Relaxed structures: Zr2TiO6

Films of Zr2TiO6 were cut with (001), (100) or (101) faces. Each has the bulk's composition, and bare surfaces. Indices refer to the conventional cell of the ordered crystal (P42/mnm). On the tetragonal axes of the simpler crystal in which Ti and Zr aren't told apart, (001) is of the type {001}, (100) is of the type {100} and (101) is of the type {301}. The in-plane lattice was held at the bulk's, and all atoms relaxed.

The (001) surface of Zr2TiO6 (P42/mnm), 14.1 Å film, relaxed in HSE06:
27
Lattice="4.7619 0 0 0 4.7619 0 0 0 25.5807" pbc="T T F"
O 3.814 0.948 6.546
O 0.948 3.814 6.546
Zr 2.381 2.381 6.715
Ti 0 0 7.81
O 1.413 1.413 8.051
O 3.349 3.349 8.051
O 3.842 0.92 9.542
O 0.92 3.842 9.542
Zr 2.381 2.381 9.756
Zr 0 0 11.158
O 1.474 1.474 11.318
O 3.288 3.288 11.318
O 3.782 0.98 12.79
Ti 2.381 2.381 12.79
O 0.98 3.782 12.79
O 1.474 1.474 14.263
O 3.288 3.288 14.263
Zr 0 0 14.423
Zr 2.381 2.381 15.825
O 3.842 0.92 16.038
O 0.92 3.842 16.038
O 1.413 1.413 17.53
O 3.349 3.349 17.53
Ti 0 0 17.77
Zr 2.381 2.381 18.866
O 3.814 0.948 19.035
O 0.948 3.814 19.035

The (001) surface of Zr2TiO6 (P42/mnm), 14.1 Å film, relaxed in PBEsol:
27
Lattice="4.7633 0 0 0 4.7633 0 0 0 25.5807" pbc="T T F"
O 3.814 0.949 6.548
O 0.949 3.814 6.548
Zr 2.382 2.382 6.724
Ti 0 0 7.819
O 1.412 1.412 8.067
O 3.351 3.351 8.067
O 3.841 0.923 9.542
O 0.923 3.841 9.542
Zr 2.382 2.382 9.765
Zr 0 0 11.157
O 1.469 1.469 11.323
O 3.294 3.294 11.323
O 3.784 0.98 12.79
Ti 2.382 2.382 12.79
O 0.98 3.784 12.79
O 1.469 1.469 14.258
O 3.294 3.294 14.258
Zr 0 0 14.424
Zr 2.382 2.382 15.815
O 3.841 0.923 16.038
O 0.923 3.841 16.038
O 1.412 1.412 17.514
O 3.351 3.351 17.514
Ti 0 0 17.762
Zr 2.382 2.382 18.856
O 3.814 0.949 19.033
O 0.949 3.814 19.033

The (001) surface of Zr2TiO6 (P42/mnm), 14.1 Å film, relaxed in r2SCAN:
27
Lattice="4.7761 0 0 0 4.7761 0 0 0 25.5807" pbc="T T F"
O 3.825 0.951 6.522
O 0.951 3.825 6.522
Zr 2.388 2.388 6.692
Ti 0 0 7.796
O 1.416 1.416 8.039
O 3.36 3.36 8.039
O 3.852 0.924 9.529
O 0.924 3.852 9.529
Zr 2.388 2.388 9.747
Zr 0 0 11.151
O 1.475 1.475 11.313
O 3.301 3.301 11.313
O 3.792 0.984 12.79
Ti 2.388 2.388 12.79
O 0.984 3.792 12.79
O 1.475 1.475 14.268
O 3.301 3.301 14.268
Zr 0 0 14.43
Zr 2.388 2.388 15.834
O 3.852 0.924 16.051
O 0.924 3.852 16.051
O 1.416 1.416 17.542
O 3.36 3.36 17.542
Ti 0 0 17.784
Zr 2.388 2.388 18.888
O 3.825 0.951 19.059
O 0.951 3.825 19.059

The (101) surface of Zr2TiO6 (P42/mnm), 8.5 Å film, relaxed in HSE06:
36
Lattice="10.5734 0 0 0 4.7619 0 0 0 20.2089" pbc="T T F"
O 1.973 2.903 6.335
O 7.26 4.24 6.335
O 4.313 0.695 6.462
O 9.6 1.686 6.462
Ti 8.4 0.535 7.207
Ti 3.114 1.846 7.207
Zr 0.325 2.752 7.521
Zr 5.611 4.391 7.521
O 6.951 1.117 8.187
O 1.665 1.264 8.187
O 4.15 3.008 8.193
O 9.437 4.135 8.193
O 4.65 0.499 9.185
O 9.937 1.882 9.185
O 6.795 3.408 9.346
O 1.508 3.735 9.346
Zr 0.765 0.774 10.12
Zr 6.052 1.607 10.12
Zr 8.642 3.155 10.089
Zr 3.355 3.988 10.089
O 2.612 1.027 10.862
O 7.899 1.354 10.862
O 4.757 2.879 11.024
O 10.044 4.263 11.024
O 5.257 0.627 12.016
O 10.544 1.754 12.016
O 2.455 3.498 12.022
O 7.742 3.644 12.022
Zr 9.082 0.371 12.688
Zr 3.795 2.01 12.688
Ti 1.006 2.916 13.001
Ti 6.293 4.227 13.001
O 5.094 3.076 13.747
O 10.38 4.067 13.747
O 7.434 0.522 13.874
O 2.147 1.859 13.874

The (101) surface of Zr2TiO6 (P42/mnm), 8.5 Å film, relaxed in PBEsol:
36
Lattice="10.5605 0 0 0 4.7633 0 0 0 20.2089" pbc="T T F"
O 4.519 0.688 6.492
O 9.799 1.693 6.492
O 2.317 2.901 6.532
O 7.597 4.244 6.532
Ti 8.663 0.637 7.429
Ti 3.382 1.744 7.429
Zr 0.579 2.768 7.554
Zr 5.859 4.377 7.554
O 1.725 1.159 8.184
O 7.005 1.222 8.184
O 4.454 2.961 8.383
O 9.734 4.184 8.383
O 4.593 0.571 9.075
O 9.873 1.81 9.075
O 6.918 3.506 9.376
O 1.638 3.639 9.376
Zr 0.687 0.65 10.004
Zr 5.967 1.732 10.004
Zr 8.709 3.031 10.205
Zr 3.428 4.114 10.205
O 2.477 1.125 10.833
O 7.757 1.257 10.833
O 4.803 2.953 11.134
O 10.083 4.192 11.134
O 4.942 0.579 11.826
O 10.222 1.803 11.826
O 7.67 3.541 12.025
O 2.39 3.604 12.025
Zr 8.816 0.386 12.655
Zr 3.536 1.995 12.655
Ti 0.733 3.019 12.78
Ti 6.013 4.126 12.78
O 7.079 0.519 13.677
O 1.798 1.863 13.677
O 4.876 3.07 13.717
O 10.156 4.075 13.717

The (101) surface of Zr2TiO6 (P42/mnm), 8.5 Å film, relaxed in r2SCAN:
36
Lattice="10.6086 0 0 0 4.7761 0 0 0 20.2089" pbc="T T F"
O 2.101 2.908 6.395
O 7.406 4.256 6.395
O 4.398 0.685 6.462
O 9.702 1.703 6.462
Ti 8.517 0.58 7.282
Ti 3.213 1.808 7.282
Zr 0.41 2.773 7.527
Zr 5.714 4.391 7.527
O 1.681 1.217 8.181
O 6.985 1.171 8.181
O 4.256 2.997 8.256
O 9.56 4.168 8.256
O 4.645 0.531 9.145
O 9.949 1.857 9.145
O 6.852 3.465 9.358
O 1.548 3.699 9.358
Zr 0.743 0.743 10.092
Zr 6.047 1.645 10.092
Zr 8.695 3.131 10.117
Zr 3.391 4.033 10.117
O 2.586 1.077 10.851
O 7.89 1.311 10.851
O 4.793 2.919 11.064
O 10.098 4.245 11.064
O 5.182 0.608 11.953
O 10.486 1.78 11.953
O 2.453 3.559 12.028
O 7.757 3.605 12.028
Zr 9.028 0.385 12.682
Zr 3.724 2.003 12.682
Ti 0.921 2.968 12.926
Ti 6.225 4.196 12.926
O 5.04 3.073 13.747
O 10.344 4.091 13.747
O 7.337 0.52 13.814
O 2.033 1.868 13.814
